Relaxed structures: Mo2SSe2Te

The S and Se atoms of Mo2SSe2Te were arranged in different patterns on the sites that they share. All patterns used one cell of 12 atoms with 6 of these sites, and the atoms and the lattice relaxed.

Mo2SSe2Te (P3m1), P3m1 order with 8% unlike pairs, relaxed in rev-vdW-DF2 (Quantum ESPRESSO):
{"group": "P3m1", "cell": {"a": 3.326, "c": 13.113}, "sites": [["Mo", "1b", "1/3", "2/3", 0.2413], ["Mo", "1c", "2/3", "1/3", 0.7471], ["S", "1b", "1/3", "2/3", 0.6324], ["Se", "1b", "1/3", "2/3", 0.8753], ["Se", "1c", "2/3", "1/3", 0.1157], ["Te", "1c", "2/3", "1/3", 0.3882]]}

Mo2SSe2Te (P3m1), P3m1 order with 27% unlike pairs, relaxed in rev-vdW-DF2 (Quantum ESPRESSO):
{"group": "P3m1", "cell": {"a": 3.328, "c": 26.327}, "sites": [["Mo", "1a", 0, 0, 0.3836], ["Mo", "1a", 0, 0, 0.883], ["Mo", "1c", "2/3", "1/3", 0.1199], ["Mo", "1c", "2/3", "1/3", 0.6206], ["S", "1a", 0, 0, 0.0626], ["S", "1c", "2/3", "1/3", 0.44], ["Se", "1a", 0, 0, 0.1835], ["Se", "1a", 0, 0, 0.5573], ["Se", "1a", 0, 0, 0.6838], ["Se", "1c", "2/3", "1/3", 0.9456], ["Te", "1c", "2/3", "1/3", 0.3102], ["Te", "1c", "2/3", "1/3", 0.8099]]}

Mo2SSe2Te (P3m1), P3m1 order with 23% unlike pairs, relaxed in rev-vdW-DF2 (Quantum ESPRESSO):
{"group": "P3m1", "cell": {"a": 3.328, "c": 13.131}, "sites": [["Mo", "1b", "1/3", "2/3", 0.2428], ["Mo", "1c", "2/3", "1/3", 0.7688], ["S", "1b", "1/3", "2/3", 0.8818], ["Se", "1c", "2/3", "1/3", 0.1157], ["Se", "1c", "2/3", "1/3", 0.3694], ["Te", "1b", "1/3", "2/3", 0.6215]]}

Mo2SSe2Te (P3m1), P3m1 order with 4% unlike pairs, relaxed in rev-vdW-DF2 (Quantum ESPRESSO):
{"group": "P3m1", "cell": {"a": 3.327, "c": 26.323}, "sites": [["Mo", "1a", 0, 0, 0.3787], ["Mo", "1a", 0, 0, 0.8878], ["Mo", "1c", "2/3", "1/3", 0.1157], ["Mo", "1c", "2/3", "1/3", 0.6249], ["S", "1a", 0, 0, 0.0585], ["S", "1c", "2/3", "1/3", 0.9441], ["Se", "1a", 0, 0, 0.1794], ["Se", "1a", 0, 0, 0.5616], ["Se", "1a", 0, 0, 0.6881], ["Se", "1c", "2/3", "1/3", 0.4413], ["Te", "1c", "2/3", "1/3", 0.3056], ["Te", "1c", "2/3", "1/3", 0.8144]]}
